Computed properties of CsNa4LiBi2 (P3m1)

CsNa4LiBi2 was derived from CsNa5Bi2 (P3m1) by replacing 20% of the Na by Li in an ordered pattern.

Method
GPAW relaxed the cell in PBEsol, with GPAW's PBE PAW data sets, plane waves to 500 eV, Gaussian smearing of 0.02 eV. That geometry also served for the hybrid B1WC (VASP) and TASK (VASP). A copy was also relaxed with the machine-learned potential PET-MAD-S 1.6+D3(BJ).

Computing times, on virtual CPUs of a shared AMD EPYC server
Method | k-points | One run
PBEsol (GPAW) | 5×5×2 | 53 s on 2 CPUs
TASK (VASP) | 5×5×2 | not given
B1WC (VASP) | 3×3×1 | not given
HSE06 (VASP) | 4×4×2 | not given
PET-MAD-S 1.6+D3(BJ) | n/a | under 1 s on 1 CPU
One run is the wall time to compute the 8-atom cell from scratch, at fixed geometry with those k-points, plus any analysis of its bands, orbitals and charges, which differs between methods. Semilocal runs correct the energies, forces and stresses of HSE06 (VASP) for a coarse k-mesh, and a single run's time leaves them out.

Spin-orbit coupling is left out of the properties listed below, though the crystal holds Bi. B1WC is a global hybrid on the Wu-Cohen GGA, made for ferroelectric oxides. TASK is a meta-GGA for band gaps, whose exchange depends strongly on the kinetic energy density, with LDA correlation.

Structure
The crystal is trigonal, P3m1 (No. 156), with a = 5.380 Å, c = 11.013 Å. Its sites are Li 1a (0, 0, 0.3386); Na 1b (1/3, 2/3, 0.4767), 1b (1/3, 2/3, 0.7539), 1c (2/3, 1/3, 0.2454), 1c (2/3, 1/3, 0.6062); Cs 1a (0, 0, 0.9995); Bi 1a (0, 0, 0.6285), 1b (1/3, 2/3, 0.2040).

Properties
Property | Method and value
Band gap (eV) | PBEsol gives 0.00, B1WC gives 0.34, TASK gives 1.20
Formation energy (eV/atom) | PBEsol gives −0.365, PET-MAD-S 1.6+D3(BJ) gives −0.488
Volume per atom (Å³) | PBEsol gives 34.50, PET-MAD-S 1.6+D3(BJ) gives 34.08
Bulk modulus (GPa) | PBEsol gives 13, PET-MAD-S 1.6+D3(BJ) gives 14
Harmonic-mean electron mass (m_e) | TASK gives 0.181
Harmonic-mean hole mass (m_e) | TASK gives 0.78
Shear modulus (GPa) | PBEsol gives 6, PET-MAD-S 1.6+D3(BJ) gives 9

It has no band gap in PBEsol.

Stability
At 0 K, PBEsol finds no imaginary vibration at the zone centre. Its PBEsol energy of mixing from CsNa5Bi2 and CsLi5Bi2 in the P3m1 structure is +27 meV/atom.